Relaxed structures: Sr2HfSnO6

In Sr2HfSnO6, one Sn atom in 4 was replaced by In or Pb. All runs used one cell of 40 atoms, in which the atoms and the lattice relaxed.

In substituting for Sn in Sr2HfSnO6 (I4/m), 1 in 4, spin-polarized, relaxed in r2SCAN (VASP):
{"group": "I4/m", "cell": {"a": 8.108, "c": 16.529}, "sites": [["Hf", "4c", 0, 0.5, 0], ["Hf", "4e", 0, 0, 0.2512], ["In", "2a", 0, 0, 0], ["O", "4e", 0, 0, 0.1292], ["O", "4e", 0, 0, 0.3763], ["O", "8g", 0, 0.5, 0.1252], ["O", "8h", 0.0522, 0.7504, 0.5], ["O", "8h", 0.0544, 0.7442, 0], ["O", "16i", 0.0478, 0.2507, 0.2516], ["Sn", "2b", 0, 0, 0.5], ["Sn", "4d", 0, 0.5, 0.25], ["Sr", "16i", 0.2476, 0.2484, 0.1249]]}

In substituting for Sn in Sr2HfSnO6 (I4/m), 1 in 4, spin-polarized, relaxed in PBEsol (VASP):
{"group": "I4/m", "cell": {"a": 8.08, "c": 16.502}, "sites": [["Hf", "4c", 0, 0.5, 0], ["Hf", "4e", 0, 0, 0.2512], ["In", "2a", 0, 0, 0], ["O", "4e", 0, 0, 0.1292], ["O", "4e", 0, 0, 0.3761], ["O", "8g", 0, 0.5, 0.125], ["O", "8h", 0.0556, 0.7499, 0.5], ["O", "8h", 0.0579, 0.7441, 0], ["O", "16i", 0.0517, 0.2503, 0.2516], ["Sn", "2b", 0, 0, 0.5], ["Sn", "4d", 0, 0.5, 0.25], ["Sr", "16i", 0.2474, 0.2481, 0.1249]]}

Pb substituting for Sn in Sr2HfSnO6 (I4/m), 1 in 4, relaxed in r2SCAN (VASP):
{"group": "I4/m", "cell": {"a": 8.113, "c": 16.555}, "sites": [["Hf", "4c", 0, 0.5, 0], ["Hf", "4e", 0, 0, 0.2515], ["O", "4e", 0, 0, 0.1289], ["O", "4e", 0, 0, 0.3758], ["O", "8g", 0, 0.5, 0.1251], ["O", "8h", 0.0533, 0.7502, 0.5], ["O", "8h", 0.0597, 0.7442, 0], ["O", "16i", 0.0471, 0.2504, 0.2513], ["Pb", "2a", 0, 0, 0], ["Sn", "2b", 0, 0, 0.5], ["Sn", "4d", 0, 0.5, 0.25], ["Sr", "16i", 0.2483, 0.7507, 0.374]]}
